Relaxed structures: Si6C5Ge

One point defect at a time was put into Si6C5Ge: C vacancy (site 3 of 3); Si vacancy (site 1 of 4). The perfect cell has 24 atoms. Its lattice was held, and the atoms relaxed.

Si6C5Ge (R3), relaxed in PBEsol (VASP):
{"group": "R3", "cell": {"a": 5.561, "c": 15.845}, "sites": [["C", "3a", 0, 0, 0.2947], ["C", "3a", 0, 0, 0.9543], ["C", "9b", 0.0044, 0.6798, 0.1248], ["Ge", "3a", 0, 0, 0.6273], ["Si", "3a", 0, 0, 0.1709], ["Si", "3a", 0, 0, 0.4875], ["Si", "3a", 0, 0, 0.8292], ["Si", "9b", 0.0062, 0.6228, 0.6706]]}

A neutral C vacancy (site 3 of 3) in Si6C5Ge (R3), 24-atom cell, spin-polarized, relaxed in PBEsol (VASP):
23
Lattice="2.7804 4.8157 0 2.7804 -4.8157 0 0 -3.2105 -10.5634" pbc="T T T"
Ge 2.78 -4.816 -9.958
C 2.78 1.605 -9.843
Si 2.78 -1.605 -7.929
Si 2.78 1.605 -7.849
Si 2.78 -4.816 -7.711
C 3.672 -3.187 -7.233
C 0.964 -1.586 -7.233
C 3.705 -0.042 -7.233
Si 3.442 -3.189 -5.326
Si 1.078 -1.387 -5.326
Si 3.821 -0.24 -5.326
C 2.78 -4.816 -4.652
Ge 2.78 1.605 -4.659
C 2.78 -1.605 -4.564
Si 2.78 -4.816 -2.706
Si 2.78 -1.605 -2.587
Si 2.78 1.605 -2.439
C 3.682 -3.267 -2.004
C 0.891 -1.556 -2.004
C 3.768 0.007 -2.004
Si 3.799 0.383 -0.101
Si 1.212 1.334 -0.101
Si 3.33 3.099 -0.101

A neutral Si vacancy (site 1 of 4) in Si6C5Ge (R3), 24-atom cell, spin-polarized, relaxed in PBEsol (VASP):
23
Lattice="2.7804 4.8157 0 2.7804 -4.8157 0 0 -3.2105 -10.5634" pbc="T T T"
C 2.78 1.605 -10.221
Ge 2.78 -4.816 -9.952
C 2.78 -1.605 -9.938
Si 2.78 -1.605 -8.015
Si 2.78 -4.816 -7.749
C 2.989 -3.157 -7.072
C 1.332 -1.01 -7.072
C 4.02 -0.649 -7.072
Si 3.291 -3.186 -5.276
Si 1.156 -1.258 -5.276
Si 3.894 -0.372 -5.276
Ge 2.78 1.605 -4.957
C 2.78 -4.816 -4.508
C 2.78 -1.605 -4.429
Si 2.78 -4.816 -2.611
Si 2.78 1.605 -2.603
Si 2.78 -1.605 -2.539
C 3.737 -3.234 -2.029
C 0.892 -1.619 -2.029
C 3.713 0.037 -2.029
Si 3.837 0.227 -0.11
Si 1.059 1.379 -0.11
Si 3.445 3.21 -0.11
